Relaxed structures: Zr6MnZn5

In Zr6MnZn5, a fraction x of the Zr atoms was replaced by Hf. Every composition used one cell of 12 atoms with 6 of these sites, and the atoms and the lattice relaxed.

Zr6MnZn5 (Immm), relaxed in PBEsol:
{"group": "Immm", "cell": {"a": 4.626, "b": 6.573, "c": 13.792}, "sites": [["Mn", "2b", 0, 0.5, 0.5], ["Zn", "2c", 0, 0, 0.5], ["Zn", "4i", 0, 0, 0.1736], ["Zn", "4j", 0, 0.5, 0.1674], ["Zr", "4g", 0, 0.2399, 0], ["Zr", "8l", 0, 0.257, 0.3391]]}

HfZr5MnZn5 (Imm2), relaxed in PBEsol:
{"group": "Imm2", "cell": {"a": 4.621, "b": 13.748, "c": 6.57}, "sites": [["Hf", "2a", 0, 0, 0.7621], ["Mn", "2b", 0, 0.5, 0.4948], ["Zn", "2b", 0, 0.5, 0.0048], ["Zn", "4d", 0, 0.1661, 0.502], ["Zn", "4d", 0, 0.1725, 0.9977], ["Zr", "2a", 0, 0, 0.2406], ["Zr", "4d", 0, 0.338, 0.2566], ["Zr", "4d", 0, 0.3395, 0.7425]]}

Hf4Zr2MnZn5 (Cm), relaxed in PBEsol:
{"group": "Cm", "cell": {"a": 15.183, "b": 4.595, "c": 6.522, "beta": 115.39}, "sites": [["Hf", "2a", 0.1611, 0.5, 0.4041], ["Hf", "2a", 0.1611, 0.5, 0.9192], ["Hf", "2a", 0.3401, 0, 0.5975], ["Hf", "2a", 0.4992, 0.5, 0.2376], ["Mn", "2a", 0.0012, 0.5, 0.0036], ["Zn", "2a", 0.0011, 0.5, 0.4983], ["Zn", "2a", 0.167, 0, 0.6626], ["Zn", "2a", 0.1731, 0, 0.1775], ["Zn", "2a", 0.3258, 0.5, 0.8239], ["Zn", "2a", 0.3321, 0.5, 0.3345], ["Zr", "2a", 0.0006, 0, 0.7591], ["Zr", "2a", 0.3377, 0, 0.0821]]}

Hf5ZrMnZn5 (Imm2), relaxed in PBEsol:
{"group": "Imm2", "cell": {"a": 4.587, "b": 13.703, "c": 6.507}, "sites": [["Hf", "2a", 0, 0, 0.7613], ["Hf", "4d", 0, 0.3385, 0.2566], ["Hf", "4d", 0, 0.3396, 0.7425], ["Mn", "2b", 0, 0.5, 0.4953], ["Zn", "2b", 0, 0.5, 0.0043], ["Zn", "4d", 0, 0.1679, 0.5017], ["Zn", "4d", 0, 0.1741, 0.998], ["Zr", "2a", 0, 0, 0.2416]]}
